Trigonal AgVP2 from first principles

This crystal was built from AgTaN2 (R-3m; itself made from NaNbN2 by substitution) by replacing N by P, then replacing Ta by V.

PBEsol: plane-wave DFT (VASP), gave the structure
PET-OMat-S: machine-learned potential, relaxed for itself

Computing times, on virtual CPUs of a shared server
Method | k-points | One run
PBEsol (VASP) | 14×14×14 | 2.3 min on 2 CPUs
TPSS (VASP) | 14×14×14 | 5.4 min on 4 CPUs
PET-OMat-S | n/a | under 1 s on 1 CPU
One run is the wall time to compute the 4-atom cell from scratch, at fixed geometry with those k-points, plus any analysis of its bands, orbitals and charges, which differs between methods.

A machine-learned potential finds that this structure, once disturbed, distorts and gains at least 110 meV per atom. The density of states is a broadened average over interpolated bands, and can be 20% or more from the value at the Fermi level itself. The orbitals' densities at the program's own Fermi level add up to more than the PBEsol density of states. Two such values in three are over 10% too low, and some by half. The formation energy's elemental references include orthorhombic P. The Fermi velocity is from interpolated bands, which at times puts it 10 to 20% too low.

{"space_group": "R-3m (No. 166, hexagonal axes)", "abc_angstrom": [2.945, 2.945, 23.437], "angles": [90, 90, 120], "sites": [["P", "6c", 0, 0, 0.2631], ["Ag", "3b", 0, 0, 0.5], ["V", "3a", 0, 0, 0]]}

Formation energy (eV/atom): PBEsol gives −0.229, PET-OMat-S gives −0.168
Volume per atom (Å³): PBEsol gives 14.67, PET-OMat-S gives 15.46
Density of states at E_F (states/eV per atom): PBEsol gives 0.34
Highest phonon at Γ (cm⁻¹): PET-OMat-S gives 376
Mean Fermi velocity (10⁵ m/s): PBEsol gives 3.1

It has no band gap in PBEsol, and the states at the Fermi level are mainly V d.

At 0 K, local-orbital vdW-DF-C09 in the program SIESTA finds it unstable, with imaginary vibration at the zone centre (down to 45i cm⁻¹).